Relaxed structures: Ta6NbN7

One point defect at a time was put into Ta6NbN7: N vacancy (site 4 of 4); N interstitial. The perfect cell has 28 atoms. Its lattice was held, and the atoms relaxed.

Ta6NbN7 (Amm2), relaxed in r2SCAN:
{"group": "Amm2", "cell": {"a": 2.884, "b": 20.571, "c": 5.09}, "sites": [["N", "2a", 0, 0, 0.5176], ["N", "4d", 0, 0.0726, 0.0258], ["N", "4d", 0, 0.1428, 0.5245], ["N", "4d", 0, 0.2144, 0.0243], ["Nb", "2b", 0.5, 0, 0.8561], ["Ta", "4e", 0.5, 0.0715, 0.356], ["Ta", "4e", 0.5, 0.1429, 0.8581], ["Ta", "4e", 0.5, 0.2143, 0.3578]]}

Ta6NbN7 (Amm2), relaxed in PBEsol:
{"group": "Amm2", "cell": {"a": 2.869, "b": 20.48, "c": 5.067}, "sites": [["N", "2a", 0, 0, 0.5188], ["N", "4d", 0, 0.0723, 0.0255], ["N", "4d", 0, 0.1428, 0.5243], ["N", "4d", 0, 0.2144, 0.0242], ["Nb", "2b", 0.5, 0, 0.8563], ["Ta", "4e", 0.5, 0.0714, 0.3563], ["Ta", "4e", 0.5, 0.1429, 0.8579], ["Ta", "4e", 0.5, 0.2143, 0.3576]]}

Ta6NbN7 (Amm2), relaxed in r2SCAN+SOC:
{"group": "Amm2", "cell": {"a": 2.882, "b": 20.567, "c": 5.089}, "sites": [["N", "2b", 0.5, 0, 0.5176], ["N", "4e", 0.5, 0.0726, 0.0258], ["N", "4e", 0.5, 0.1428, 0.5244], ["N", "4e", 0.5, 0.2144, 0.0243], ["Nb", "2a", 0, 0, 0.8561], ["Ta", "4d", 0, 0.0715, 0.3561], ["Ta", "4d", 0, 0.1429, 0.8581], ["Ta", "4d", 0, 0.2143, 0.3578]]}

A neutral N vacancy (site 4 of 4) in Ta6NbN7 (Amm2), 28-atom cell, relaxed in r2SCAN:
27
Lattice="5.7671 0 0 2.8835 0 -5.0901 0 10.2854 2.545" pbc="T T T"
Nb 4.326 0.003 -4.357
Nb 7.208 0.003 -4.357
N 2.884 2.931 -2.669
N 5.767 2.943 -2.664
N 2.884 5.876 -2.668
N 2.884 8.8 -2.674
N 5.767 8.782 -2.672
N 2.884 0 -2.633
Ta 1.441 1.467 -1.812
Ta 4.326 1.467 -1.812
Ta 4.312 4.405 -1.823
Ta 7.222 4.405 -1.823
Ta 4.312 7.349 -1.823
Ta 7.223 7.349 -1.823
N 2.884 1.49 -0.128
N 5.767 1.499 -0.131
N 2.884 4.413 -0.105
N 5.767 4.413 -0.147
N 2.884 7.345 -0.106
N 5.767 7.345 -0.147
N 5.767 10.283 -0.087
Ta 1.444 2.948 0.726
Ta 4.323 2.948 0.726
Ta 1.429 5.878 0.713
Ta 4.338 5.878 0.713
Ta 1.444 8.808 0.737
Ta 4.323 8.808 0.737

A neutral N vacancy (site 4 of 4) in Ta6NbN7 (Amm2), 28-atom cell, relaxed in PBEsol:
27
Lattice="5.7381 0 0 2.8691 0.0002 -5.0674 0 10.2401 2.5334" pbc="T T T"
Nb 4.304 0.002 -4.339
Nb 7.172 0.002 -4.339
N 2.869 2.918 -2.656
N 5.738 2.929 -2.652
N 2.869 5.851 -2.656
N 2.869 8.765 -2.66
N 5.738 8.751 -2.659
N 2.869 0 -2.628
Ta 1.434 1.46 -1.805
Ta 4.304 1.46 -1.805
Ta 4.293 4.386 -1.814
Ta 7.183 4.386 -1.814
Ta 4.292 7.317 -1.815
Ta 7.184 7.317 -1.815
N 2.869 1.478 -0.126
N 5.738 1.487 -0.129
N 2.869 4.39 -0.106
N 5.738 4.394 -0.144
N 2.869 7.316 -0.107
N 5.738 7.311 -0.144
N 5.738 10.238 -0.093
Ta 1.437 2.933 0.723
Ta 4.302 2.933 0.723
Ta 1.425 5.852 0.713
Ta 4.314 5.852 0.713
Ta 1.437 8.771 0.731
Ta 4.301 8.771 0.731

A neutral N vacancy (site 4 of 4) in Ta6NbN7 (Amm2), 28-atom cell, relaxed in r2SCAN+SOC:
27
Lattice="5.7643 0 0 2.8822 0 -5.0893 0 10.2834 2.5446" pbc="T T T"
Nb 4.324 0.003 -4.356
Nb 7.205 0.003 -4.356
N 2.882 2.93 -2.668
N 5.764 2.943 -2.663
N 2.882 5.875 -2.668
N 2.882 8.798 -2.673
N 5.764 8.78 -2.671
N 2.882 -0.001 -2.633
Ta 1.44 1.467 -1.812
Ta 4.324 1.467 -1.812
Ta 4.311 4.405 -1.823
Ta 7.218 4.405 -1.823
Ta 4.31 7.347 -1.823
Ta 7.219 7.347 -1.823
N 2.882 1.491 -0.128
N 5.764 1.498 -0.131
N 2.882 4.413 -0.107
N 5.764 4.411 -0.147
N 2.882 7.343 -0.108
N 5.764 7.344 -0.147
N 5.764 10.281 -0.087
Ta 1.443 2.947 0.726
Ta 4.321 2.947 0.726
Ta 1.428 5.876 0.714
Ta 4.336 5.876 0.714
Ta 1.444 8.806 0.736
Ta 4.321 8.806 0.736

A neutral N interstitial in Ta6NbN7 (Amm2), 28-atom cell, relaxed in r2SCAN:
29
Lattice="5.7671 0 0 2.8835 0 -5.0901 0 10.2854 2.545" pbc="T T T"
Ta 4.314 2.833 -4.283
Ta 7.267 2.833 -4.283
N 2.907 5.915 -2.728
N 2.907 8.783 -2.651
N 5.79 2.835 -2.575
N 2.907 2.914 -2.633
N 5.79 5.92 -2.619
N 5.79 8.786 -2.65
Ta 4.383 4.406 -1.874
Ta 7.198 4.406 -1.874
Ta 4.35 7.358 -1.812
Ta 7.231 7.358 -1.812
Nb 4.348 10.248 -1.769
Nb 7.233 10.248 -1.769
Ta 1.469 1.439 -1.747
Ta 4.345 1.439 -1.747
N 2.907 4.904 -0.582
N 2.907 1.436 -0.059
N 5.79 1.428 -0.09
N 5.79 4.394 -0.101
N 2.907 7.412 -0.103
N 5.79 7.363 -0.106
N 2.907 10.269 -0.041
N 5.79 10.261 -0.044
N 2.907 4.218 0.575
Ta 1.478 5.877 0.716
Ta 4.335 5.877 0.716
Ta 1.464 8.808 0.76
Ta 4.35 8.808 0.76

A neutral N interstitial in Ta6NbN7 (Amm2), 28-atom cell, relaxed in PBEsol:
29
Lattice="5.7381 0 0 2.8691 0.0002 -5.0674 0 10.2401 2.5334" pbc="T T T"
Ta 4.294 2.82 -4.268
Ta 7.229 2.82 -4.268
N 2.892 5.889 -2.713
N 5.761 2.821 -2.567
N 2.892 2.898 -2.623
N 5.761 5.898 -2.603
N 2.892 8.748 -2.637
N 5.761 8.752 -2.635
Ta 4.361 4.384 -1.869
Ta 7.162 4.384 -1.869
Ta 4.327 7.325 -1.801
Ta 7.195 7.325 -1.801
Nb 4.326 10.203 -1.762
Nb 7.196 10.203 -1.762
Ta 1.462 1.43 -1.742
Ta 4.323 1.43 -1.742
N 2.892 4.893 -0.578
N 2.892 1.425 -0.058
N 5.761 1.414 -0.09
N 5.761 4.368 -0.104
N 5.761 7.332 -0.105
N 2.892 7.381 -0.102
N 2.892 10.224 -0.047
N 5.761 10.216 -0.05
N 2.892 4.213 0.583
Ta 1.471 5.85 0.712
Ta 4.313 5.85 0.712
Ta 1.456 8.77 0.758
Ta 4.328 8.77 0.758

A neutral N interstitial in Ta6NbN7 (Amm2), 28-atom cell, relaxed in r2SCAN+SOC:
29
Lattice="5.7643 0 0 2.8822 0 -5.0893 0 10.2834 2.5446" pbc="T T T"
Ta 4.312 2.833 -4.282
Ta 7.264 2.833 -4.282
N 2.906 5.914 -2.727
N 2.906 8.781 -2.651
N 5.788 2.835 -2.574
N 2.906 2.914 -2.633
N 5.788 5.918 -2.618
N 5.788 8.784 -2.65
Ta 4.38 4.405 -1.873
Ta 7.195 4.405 -1.873
Ta 4.348 7.356 -1.812
Ta 7.227 7.356 -1.812
Nb 4.346 10.247 -1.769
Nb 7.229 10.247 -1.769
Ta 1.468 1.439 -1.747
Ta 4.343 1.439 -1.747
N 2.906 4.904 -0.582
N 2.906 1.436 -0.06
N 5.788 1.428 -0.09
N 5.788 4.394 -0.101
N 2.906 7.411 -0.103
N 5.788 7.361 -0.106
N 2.906 10.268 -0.041
N 5.788 10.259 -0.044
N 2.906 4.216 0.574
Ta 1.478 5.875 0.716
Ta 4.333 5.875 0.716
Ta 1.463 8.806 0.76
Ta 4.348 8.806 0.76
